Relaxed structures: Ge3Si

Biaxial strain was applied to Ge3Si in the (010) plane. Positive strain is tensile. Indices refer to the conventional cell of the ordered crystal (Pmma). On the cubic axes of the simpler crystal in which Si and Ge aren't told apart, (010) is of the type {110}. The atoms and the rest of the lattice relaxed, so that the only stress is the imposed one.

Ge3Si (Pmma), relaxed in rVV10 (our DFT code):
{"group": "Pmma", "cell": {"a": 4.044, "b": 4.04, "c": 11.384}, "sites": [["Ge", "2e", 0.25, 0, 0.0639], ["Ge", "2e", 0.25, 0, 0.5645], ["Ge", "2f", 0.25, 0.5, 0.1926], ["Si", "2f", 0.25, 0.5, 0.686]]}

Ge3Si (Pmma), relaxed in vdW-DF3-opt2 (Quantum ESPRESSO):
{"group": "Pmma", "cell": {"a": 3.987, "b": 3.986, "c": 11.213}, "sites": [["Ge", "2e", 0.25, 0, 0.0637], ["Ge", "2e", 0.25, 0, 0.5642], ["Ge", "2f", 0.25, 0.5, 0.1917], ["Si", "2f", 0.25, 0.5, 0.6862]]}

Ge3Si (Pmma), relaxed in rSCAN (VASP):
{"group": "Pmma", "cell": {"a": 3.978, "b": 3.978, "c": 11.211}, "sites": [["Ge", "2e", 0.25, 0, 0.0637], ["Ge", "2e", 0.25, 0, 0.5643], ["Ge", "2f", 0.25, 0.5, 0.1917], ["Si", "2f", 0.25, 0.5, 0.6862]]}

Ge3Si (Pmma), relaxed in LDA (CP2K):
{"group": "Pmma", "cell": {"a": 3.919, "b": 3.919, "c": 11.034}, "sites": [["Ge", "2e", 0.25, 0, 0.0635], ["Ge", "2e", 0.25, 0, 0.564], ["Ge", "2f", 0.25, 0.5, 0.1911], ["Si", "2f", 0.25, 0.5, 0.6864]]}

Ge3Si (Pmma), -3% biaxial strain in the (010) plane, relaxed in r2SCAN (our DFT code):
{"group": "Pmma", "cell": {"a": 3.851, "b": 4.03, "c": 10.852}, "sites": [["Ge", "2e", 0.25, 0, 0.0653], ["Ge", "2e", 0.25, 0, 0.5661], ["Ge", "2f", 0.25, 0.5, 0.19], ["Si", "2f", 0.25, 0.5, 0.6848]]}

Ge3Si (Pmma), -3% biaxial strain in the (010) plane, relaxed in PBEsol (VASP):
{"group": "Pmma", "cell": {"a": 3.848, "b": 4.041, "c": 10.83}, "sites": [["Ge", "2e", 0.25, 0, 0.0659], ["Ge", "2e", 0.25, 0, 0.5665], ["Ge", "2f", 0.25, 0.5, 0.1901], ["Si", "2f", 0.25, 0.5, 0.684]]}

Ge3Si (Pmma), -3% biaxial strain in the (010) plane, relaxed in rVV10 (our DFT code):
{"group": "Pmma", "cell": {"a": 3.923, "b": 4.108, "c": 11.043}, "sites": [["Ge", "2e", 0.25, 0, 0.0658], ["Ge", "2e", 0.25, 0, 0.5665], ["Ge", "2f", 0.25, 0.5, 0.1909], ["Si", "2f", 0.25, 0.5, 0.6843]]}

Ge3Si (Pmma), -3% biaxial strain in the (010) plane, relaxed in vdW-DF3-opt2 (Quantum ESPRESSO):
{"group": "Pmma", "cell": {"a": 3.867, "b": 4.056, "c": 10.877}, "sites": [["Ge", "2e", 0.25, 0, 0.0657], ["Ge", "2e", 0.25, 0, 0.5665], ["Ge", "2f", 0.25, 0.5, 0.1899], ["Si", "2f", 0.25, 0.5, 0.6842]]}

Ge3Si (Pmma), -3% biaxial strain in the (010) plane, relaxed in rSCAN (VASP):
{"group": "Pmma", "cell": {"a": 3.858, "b": 4.039, "c": 10.875}, "sites": [["Ge", "2e", 0.25, 0, 0.0654], ["Ge", "2e", 0.25, 0, 0.5661], ["Ge", "2f", 0.25, 0.5, 0.1901], ["Si", "2f", 0.25, 0.5, 0.6847]]}

Ge3Si (Pmma), -1.5% biaxial strain in the (010) plane, relaxed in r2SCAN (our DFT code):
{"group": "Pmma", "cell": {"a": 3.91, "b": 3.997, "c": 11.02}, "sites": [["Ge", "2e", 0.25, 0, 0.0644], ["Ge", "2e", 0.25, 0, 0.5651], ["Ge", "2f", 0.25, 0.5, 0.1909], ["Si", "2f", 0.25, 0.5, 0.6856]]}

Ge3Si (Pmma), -1.5% biaxial strain in the (010) plane, relaxed in PBEsol (VASP):
{"group": "Pmma", "cell": {"a": 3.908, "b": 3.998, "c": 10.997}, "sites": [["Ge", "2e", 0.25, 0, 0.0646], ["Ge", "2e", 0.25, 0, 0.5652], ["Ge", "2f", 0.25, 0.5, 0.191], ["Si", "2f", 0.25, 0.5, 0.6854]]}

Ge3Si (Pmma), -1.5% biaxial strain in the (010) plane, relaxed in rVV10 (our DFT code):
{"group": "Pmma", "cell": {"a": 3.984, "b": 4.068, "c": 11.213}, "sites": [["Ge", "2e", 0.25, 0, 0.0646], ["Ge", "2e", 0.25, 0, 0.5653], ["Ge", "2f", 0.25, 0.5, 0.1918], ["Si", "2f", 0.25, 0.5, 0.6853]]}

Ge3Si (Pmma), -1.5% biaxial strain in the (010) plane, relaxed in vdW-DF3-opt2 (Quantum ESPRESSO):
{"group": "Pmma", "cell": {"a": 3.927, "b": 4.014, "c": 11.045}, "sites": [["Ge", "2e", 0.25, 0, 0.0643], ["Ge", "2e", 0.25, 0, 0.565], ["Ge", "2f", 0.25, 0.5, 0.1908], ["Si", "2f", 0.25, 0.5, 0.6855]]}

Ge3Si (Pmma), -1.5% biaxial strain in the (010) plane, relaxed in rSCAN (VASP):
{"group": "Pmma", "cell": {"a": 3.918, "b": 4.006, "c": 11.043}, "sites": [["Ge", "2e", 0.25, 0, 0.0644], ["Ge", "2e", 0.25, 0, 0.5651], ["Ge", "2f", 0.25, 0.5, 0.191], ["Si", "2f", 0.25, 0.5, 0.6856]]}

Ge3Si (Pmma), +1.5% biaxial strain in the (010) plane, relaxed in r2SCAN (our DFT code):
{"group": "Pmma", "cell": {"a": 4.029, "b": 3.947, "c": 11.356}, "sites": [["Ge", "2e", 0.25, 0, 0.063], ["Ge", "2e", 0.25, 0, 0.5636], ["Ge", "2f", 0.25, 0.5, 0.1922], ["Si", "2f", 0.25, 0.5, 0.6868]]}

Ge3Si (Pmma), +1.5% biaxial strain in the (010) plane, relaxed in PBEsol (VASP):
{"group": "Pmma", "cell": {"a": 4.027, "b": 3.937, "c": 11.332}, "sites": [["Ge", "2e", 0.25, 0, 0.0629], ["Ge", "2e", 0.25, 0, 0.5633], ["Ge", "2f", 0.25, 0.5, 0.1928], ["Si", "2f", 0.25, 0.5, 0.6869]]}

Ge3Si (Pmma), +1.5% biaxial strain in the (010) plane, relaxed in rVV10 (our DFT code):
{"group": "Pmma", "cell": {"a": 4.105, "b": 4.017, "c": 11.555}, "sites": [["Ge", "2e", 0.25, 0, 0.0631], ["Ge", "2e", 0.25, 0, 0.5636], ["Ge", "2f", 0.25, 0.5, 0.1936], ["Si", "2f", 0.25, 0.5, 0.6866]]}

Ge3Si (Pmma), +1.5% biaxial strain in the (010) plane, relaxed in vdW-DF3-opt2 (Quantum ESPRESSO):
{"group": "Pmma", "cell": {"a": 4.046, "b": 3.957, "c": 11.382}, "sites": [["Ge", "2e", 0.25, 0, 0.0628], ["Ge", "2e", 0.25, 0, 0.5634], ["Ge", "2f", 0.25, 0.5, 0.1927], ["Si", "2f", 0.25, 0.5, 0.6869]]}

Ge3Si (Pmma), +1.5% biaxial strain in the (010) plane, relaxed in rSCAN (VASP):
{"group": "Pmma", "cell": {"a": 4.037, "b": 3.955, "c": 11.379}, "sites": [["Ge", "2e", 0.25, 0, 0.0631], ["Ge", "2e", 0.25, 0, 0.5636], ["Ge", "2f", 0.25, 0.5, 0.1923], ["Si", "2f", 0.25, 0.5, 0.6867]]}

Ge3Si (Pmma), +3% biaxial strain in the (010) plane, relaxed in r2SCAN (our DFT code):
{"group": "Pmma", "cell": {"a": 4.089, "b": 3.924, "c": 11.523}, "sites": [["Ge", "2e", 0.25, 0, 0.0624], ["Ge", "2e", 0.25, 0, 0.5629], ["Ge", "2f", 0.25, 0.5, 0.1929], ["Si", "2f", 0.25, 0.5, 0.6873]]}

Ge3Si (Pmma), +3% biaxial strain in the (010) plane, relaxed in PBEsol (VASP):
{"group": "Pmma", "cell": {"a": 4.086, "b": 3.917, "c": 11.499}, "sites": [["Ge", "2e", 0.25, 0, 0.0623], ["Ge", "2e", 0.25, 0, 0.5628], ["Ge", "2f", 0.25, 0.5, 0.1932], ["Si", "2f", 0.25, 0.5, 0.6874]]}

Ge3Si (Pmma), +3% biaxial strain in the (010) plane, relaxed in rVV10 (our DFT code):
{"group": "Pmma", "cell": {"a": 4.166, "b": 3.996, "c": 11.726}, "sites": [["Ge", "2e", 0.25, 0, 0.0625], ["Ge", "2e", 0.25, 0, 0.563], ["Ge", "2f", 0.25, 0.5, 0.1942], ["Si", "2f", 0.25, 0.5, 0.687]]}

Ge3Si (Pmma), +3% biaxial strain in the (010) plane, relaxed in vdW-DF3-opt2 (Quantum ESPRESSO):
{"group": "Pmma", "cell": {"a": 4.106, "b": 3.938, "c": 11.55}, "sites": [["Ge", "2e", 0.25, 0, 0.0621], ["Ge", "2e", 0.25, 0, 0.5628], ["Ge", "2f", 0.25, 0.5, 0.1935], ["Si", "2f", 0.25, 0.5, 0.6873]]}

Ge3Si (Pmma), +3% biaxial strain in the (010) plane, relaxed in rSCAN (VASP):
{"group": "Pmma", "cell": {"a": 4.097, "b": 3.93, "c": 11.548}, "sites": [["Ge", "2e", 0.25, 0, 0.0624], ["Ge", "2e", 0.25, 0, 0.563], ["Ge", "2f", 0.25, 0.5, 0.1931], ["Si", "2f", 0.25, 0.5, 0.6873]]}

Ge3Si (Pmma), +3% biaxial strain in the (010) plane, relaxed in LDA (CP2K):
{"group": "Pmma", "cell": {"a": 4.037, "b": 3.872, "c": 11.364}, "sites": [["Ge", "2e", 0.25, 0, 0.0622], ["Ge", "2e", 0.25, 0, 0.5627], ["Ge", "2f", 0.25, 0.5, 0.1925], ["Si", "2f", 0.25, 0.5, 0.6876]]}

Ge3Si (Pmma), +3% biaxial strain in the (010) plane, other dimensions held, relaxed in r2SCAN (our DFT code):
{"group": "Pmma", "cell": {"a": 4.089, "b": 3.97, "c": 11.523}, "sites": [["Ge", "2e", 0.25, 0, 0.0629], ["Ge", "2e", 0.25, 0, 0.5634], ["Ge", "2f", 0.25, 0.5, 0.1924], ["Si", "2f", 0.25, 0.5, 0.6869]]}

Ge3Si (Pmma), +3% biaxial strain in the (010) plane, other dimensions held, relaxed in PBEsol (VASP):
{"group": "Pmma", "cell": {"a": 4.086, "b": 3.968, "c": 11.499}, "sites": [["Ge", "2e", 0.25, 0, 0.0627], ["Ge", "2e", 0.25, 0, 0.5632], ["Ge", "2f", 0.25, 0.5, 0.1929], ["Si", "2f", 0.25, 0.5, 0.687]]}

Ge3Si (Pmma), +3% biaxial strain in the (010) plane, other dimensions held, relaxed in rVV10 (our DFT code):
{"group": "Pmma", "cell": {"a": 4.166, "b": 4.04, "c": 11.726}, "sites": [["Ge", "2e", 0.25, 0, 0.0629], ["Ge", "2e", 0.25, 0, 0.5634], ["Ge", "2f", 0.25, 0.5, 0.1938], ["Si", "2f", 0.25, 0.5, 0.6867]]}

Ge3Si (Pmma), +3% biaxial strain in the (010) plane, other dimensions held, relaxed in vdW-DF3-opt2 (Quantum ESPRESSO):
{"group": "Pmma", "cell": {"a": 4.106, "b": 3.986, "c": 11.55}, "sites": [["Ge", "2e", 0.25, 0, 0.0625], ["Ge", "2e", 0.25, 0, 0.5631], ["Ge", "2f", 0.25, 0.5, 0.1931], ["Si", "2f", 0.25, 0.5, 0.687]]}

Ge3Si (Pmma), +3% biaxial strain in the (010) plane, other dimensions held, relaxed in rSCAN (VASP):
{"group": "Pmma", "cell": {"a": 4.097, "b": 3.978, "c": 11.548}, "sites": [["Ge", "2e", 0.25, 0, 0.0629], ["Ge", "2e", 0.25, 0, 0.5634], ["Ge", "2f", 0.25, 0.5, 0.1925], ["Si", "2f", 0.25, 0.5, 0.6868]]}
